Relaxed structures: Ba6Mg2In

One point defect at a time was put into Ba6Mg2In: Ba vacancy (next to 9 Ba, 2 In and 2 Mg); Ba vacancy (next to 9 Ba, 1 In and 3 Mg). The perfect cell has 27 atoms. Its lattice was held, and the atoms relaxed.

Ba6Mg2In (Fmmm), relaxed in PBEsol:
{"group": "Fmmm", "cell": {"a": 6.057, "b": 14.86, "c": 18.174}, "sites": [["Ba", "8h", 0, 0.132, 0.5], ["Ba", "16m", 0, 0.1366, 0.1623], ["In", "4a", 0, 0, 0], ["Mg", "8i", 0, 0, 0.3278]]}

A neutral Ba vacancy (next to 9 Ba, 2 In and 2 Mg) in Ba6Mg2In (Fmmm), 27-atom cell, relaxed in r2SCAN:
{"group": "Fmm2", "cell": {"a": 18.532, "b": 18.562, "c": 15.545}, "sites": [["Ba", "4a", 0, 0, 0.7459], ["Ba", "8c", 0, 0.1564, 0.4708], ["Ba", "8c", 0, 0.1584, 0.1954], ["Ba", "8d", 0.1623, 0, 0.4647], ["Ba", "8d", 0.1627, 0, 0.2024], ["Ba", "16e", 0.1648, 0.1583, 0.9633], ["Ba", "16e", 0.1682, 0.1627, 0.6966], ["In", "4a", 0, 0, 0.3285], ["In", "8d", 0.1815, 0, 0.8284], ["Mg", "8c", 0, 0.1872, 0.8302], ["Mg", "16e", 0.1658, 0.1725, 0.3342]]}

A neutral Ba vacancy (next to 9 Ba, 2 In and 2 Mg) in Ba6Mg2In (Fmmm), 27-atom cell, relaxed in PBEsol:
{"group": "Fmm2", "cell": {"a": 18.171, "b": 18.174, "c": 14.86}, "sites": [["Ba", "4a", 0, 0, 0.7297], ["Ba", "8c", 0, 0.1586, 0.474], ["Ba", "8c", 0, 0.1588, 0.1931], ["Ba", "8d", 0.163, 0, 0.2001], ["Ba", "8d", 0.1636, 0, 0.4689], ["Ba", "16e", 0.1651, 0.159, 0.9668], ["Ba", "16e", 0.1685, 0.1635, 0.6945], ["In", "4a", 0, 0, 0.3324], ["In", "8d", 0.1782, 0, 0.8279], ["Mg", "8c", 0, 0.1832, 0.8301], ["Mg", "16e", 0.1656, 0.1716, 0.3348]]}

A neutral Ba vacancy (next to 9 Ba, 1 In and 3 Mg) in Ba6Mg2In (Fmmm), 27-atom cell, relaxed in r2SCAN:
26
Lattice="9.266 7.7723 0 -9.266 7.7723 0 0 7.7723 9.2809" pbc="T T T"
Ba -6.126 5.693 0.022
Ba 6.126 5.693 0.022
In -3.142 7.847 0.027
In 3.142 7.847 0.027
Ba -6.366 9.729 0.112
Ba 6.366 9.729 0.112
Ba 0 13.387 2.946
Ba -3.157 5.745 3.022
Ba 3.157 5.745 3.022
Mg 0 7.783 3.146
Ba -3.101 9.819 3.052
Ba 3.101 9.819 3.052
Mg -2.915 15.582 3.293
Mg 2.915 15.582 3.293
Mg 0 15.819 5.682
Ba 0 5.542 6.13
Ba 0 9.79 6.226
Mg -6.222 15.477 6.169
Mg 6.222 15.477 6.169
Ba -3.039 13.514 6.315
Ba 3.039 13.514 6.315
Ba -3.207 17.658 6.337
Ba 3.207 17.658 6.337
In 0 23.024 9.105
Ba 0 13.702 9.181
Ba 0 17.595 9.24

A neutral Ba vacancy (next to 9 Ba, 1 In and 3 Mg) in Ba6Mg2In (Fmmm), 27-atom cell, relaxed in PBEsol:
26
Lattice="9.0857 7.4298 0 -9.0857 7.4298 0 0 7.4298 9.0868" pbc="T T T"
Ba -6.008 5.391 0.039
Ba 6.008 5.391 0.039
In -3.078 7.501 0.035
In 3.078 7.501 0.035
Ba -6.225 9.364 0.089
Ba 6.225 9.364 0.089
Ba 0 12.679 2.908
Ba -3.094 5.445 2.972
Ba 3.094 5.445 2.972
Ba -3.063 9.425 3.006
Ba 3.063 9.425 3.006
Mg 0 7.477 3.06
Mg -2.803 14.915 3.191
Mg 2.803 14.915 3.191
Mg 0 15.141 5.523
Ba 0 5.259 5.997
Ba 0 9.396 6.108
Mg -6.099 14.792 6.063
Mg 6.099 14.792 6.063
Ba -2.971 12.885 6.171
Ba 2.971 12.885 6.171
Ba -3.143 16.919 6.197
Ba 3.143 16.919 6.197
Ba 0 13.051 8.98
Ba 0 16.875 9.026
In 0 22.013 8.963
